Relaxed structures: Y2CSe

In Y2CSe, a fraction x of the Y atoms was replaced by La. Every composition used one cell of 12 atoms with 6 of these sites, and the atoms and the lattice relaxed.

Y2CSe (R-3m), relaxed in r2SCAN (our DFT code):
{"group": "R-3m", "cell": {"a": 3.77, "c": 19.701}, "sites": [["C", "3a", 0, 0, 0], ["Se", "3b", 0, 0, 0.5], ["Y", "6c", 0, 0, 0.2658]]}

Y2CSe (R-3m), relaxed in vdW-DF3-opt1 (Quantum ESPRESSO):
{"group": "R-3m", "cell": {"a": 3.733, "c": 19.529}, "sites": [["C", "3a", 0, 0, 0], ["Se", "3b", 0, 0, 0.5], ["Y", "6c", 0, 0, 0.2655]]}

Y2CSe (R-3m), relaxed in HSE06 (our DFT code):
{"group": "R-3m", "cell": {"a": 3.758, "c": 19.675}, "sites": [["C", "3a", 0, 0, 0], ["Se", "3b", 0, 0, 0.5], ["Y", "6c", 0, 0, 0.266]]}

LaY5C3Se3 (Cm), relaxed in PBEsol (our DFT code):
{"group": "Cm", "cell": {"a": 6.53, "b": 11.308, "c": 6.931, "beta": 108.32}, "sites": [["C", "2a", 0.4932, 0.5, 0.0037], ["C", "4b", 0.0053, 0.329, 0.0025], ["La", "2a", 0.2633, 0, 0.7875], ["Se", "2a", 0.0079, 0.5, 0.4932], ["Se", "4b", 0.4929, 0.3284, 0.4943], ["Y", "2a", 0.2385, 0.5, 0.2061], ["Y", "4b", 0.2335, 0.1659, 0.206], ["Y", "4b", 0.2669, 0.3328, 0.802]]}

LaY5C3Se3 (Cm), relaxed in vdW-DF3-opt1 (Quantum ESPRESSO):
{"group": "Cm", "cell": {"a": 6.547, "b": 11.336, "c": 6.949, "beta": 108.32}, "sites": [["C", "2a", 0.007, 0, 0.996], ["C", "4b", 0.4944, 0.1712, 0.9973], ["La", "2a", 0.2366, 0.5, 0.2123], ["Se", "2a", 0.4919, 0, 0.507], ["Se", "4b", 0.0073, 0.1718, 0.506], ["Y", "2a", 0.2615, 0, 0.7943], ["Y", "4b", 0.2331, 0.1672, 0.1977], ["Y", "4b", 0.2668, 0.3341, 0.7943]]}

LaY5C3Se3 (Cm), relaxed in HSE06 (our DFT code):
{"group": "Cm", "cell": {"a": 6.592, "b": 11.413, "c": 7.0, "beta": 108.31}, "sites": [["C", "2a", 0.4931, 0.5, 0.0039], ["C", "4b", 0.0052, 0.3289, 0.0018], ["La", "2a", 0.2642, 0, 0.7896], ["Se", "2a", 0.0078, 0.5, 0.4928], ["Se", "4b", 0.4928, 0.3284, 0.4939], ["Y", "2a", 0.2382, 0.5, 0.2046], ["Y", "4b", 0.2327, 0.1663, 0.2044], ["Y", "4b", 0.2676, 0.3329, 0.8044]]}

La4Y2C3Se3 (C2/m), relaxed in PBEsol (our DFT code):
{"group": "C2/m", "cell": {"a": 6.747, "b": 11.732, "c": 7.17, "beta": 108.53}, "sites": [["C", "2a", 0, 0, 0], ["C", "4g", 0, 0.3443, 0], ["La", "8j", 0.2397, 0.1669, 0.2112], ["Se", "2d", 0, 0.5, 0.5], ["Se", "4h", 0, 0.1569, 0.5], ["Y", "4i", 0.2303, 0.5, 0.1979]]}

La4Y2C3Se3 (C2/m), relaxed in vdW-DF3-opt1 (Quantum ESPRESSO):
{"group": "C2/m", "cell": {"a": 6.77, "b": 11.763, "c": 7.199, "beta": 108.55}, "sites": [["C", "2a", 0, 0, 0], ["C", "4g", 0, 0.3443, 0], ["La", "8j", 0.2395, 0.167, 0.2111], ["Se", "2d", 0, 0.5, 0.5], ["Se", "4h", 0, 0.1567, 0.5], ["Y", "4i", 0.23, 0.5, 0.1972]]}

La4Y2C3Se3 (C2/m), relaxed in HSE06 (our DFT code):
{"group": "C2/m", "cell": {"a": 6.821, "b": 11.836, "c": 7.259, "beta": 108.57}, "sites": [["C", "2a", 0, 0, 0], ["C", "4g", 0, 0.3437, 0], ["La", "8j", 0.2388, 0.1665, 0.2096], ["Se", "2d", 0, 0.5, 0.5], ["Se", "4h", 0, 0.157, 0.5], ["Y", "4i", 0.2289, 0.5, 0.1947]]}

La5YC3Se3 (Cm), relaxed in PBEsol (our DFT code):
{"group": "Cm", "cell": {"a": 6.826, "b": 11.843, "c": 7.262, "beta": 108.63}, "sites": [["C", "2a", 0.1932, 0.5, 0.9913], ["C", "4b", 0.1757, 0.1632, 0.9997], ["La", "2a", 0.3877, 0, 0.2102], ["La", "4b", 0.3948, 0.3324, 0.2052], ["La", "4b", 0.4225, 0.1659, 0.7866], ["Se", "2a", 0.1583, 0, 0.5051], ["Se", "4b", 0.1747, 0.3383, 0.5066], ["Y", "2a", 0.4257, 0.5, 0.7972]]}

La5YC3Se3 (Cm), relaxed in vdW-DF3-opt1 (Quantum ESPRESSO):
{"group": "Cm", "cell": {"a": 6.845, "b": 11.882, "c": 7.282, "beta": 108.53}, "sites": [["C", "2a", 0.1902, 0.5, 0.9916], ["C", "4b", 0.173, 0.1628, 0.9992], ["La", "2a", 0.3897, 0, 0.2094], ["La", "4b", 0.3964, 0.3324, 0.2052], ["La", "4b", 0.4231, 0.1659, 0.7867], ["Se", "2a", 0.1583, 0, 0.505], ["Se", "4b", 0.1752, 0.3385, 0.5067], ["Y", "2a", 0.4264, 0.5, 0.7984]]}

La5YC3Se3 (Cm), relaxed in HSE06 (our DFT code):
{"group": "Cm", "cell": {"a": 6.895, "b": 11.96, "c": 7.337, "beta": 108.54}, "sites": [["C", "2a", 0.1406, 0.5, 0.0083], ["C", "4b", 0.1567, 0.1636, 0.9996], ["La", "2a", 0.4468, 0.5, 0.7924], ["La", "4b", 0.411, 0.334, 0.2122], ["La", "4b", 0.4393, 0.1672, 0.7969], ["Se", "2a", 0.1743, 0, 0.4948], ["Se", "4b", 0.1579, 0.3385, 0.4933], ["Y", "2a", 0.4085, 0, 0.2005]]}

La2CSe (R-3m), relaxed in r2SCAN (our DFT code):
{"group": "R-3m", "cell": {"a": 4.043, "c": 21.093}, "sites": [["C", "3a", 0, 0, 0], ["La", "6c", 0, 0, 0.2642], ["Se", "3b", 0, 0, 0.5]]}

La2CSe (R-3m), relaxed in PBEsol (our DFT code):
{"group": "R-3m", "cell": {"a": 3.988, "c": 20.774}, "sites": [["C", "3a", 0, 0, 0], ["La", "6c", 0, 0, 0.2636], ["Se", "3b", 0, 0, 0.5]]}

La2CSe (R-3m), relaxed in vdW-DF3-opt1 (Quantum ESPRESSO):
{"group": "R-3m", "cell": {"a": 4.001, "c": 20.871}, "sites": [["C", "3a", 0, 0, 0], ["La", "6c", 0, 0, 0.2636], ["Se", "3b", 0, 0, 0.5]]}

La2CSe (R-3m), relaxed in HSE06 (our DFT code):
{"group": "R-3m", "cell": {"a": 4.028, "c": 21.052}, "sites": [["C", "3a", 0, 0, 0], ["La", "6c", 0, 0, 0.2642], ["Se", "3b", 0, 0, 0.5]]}
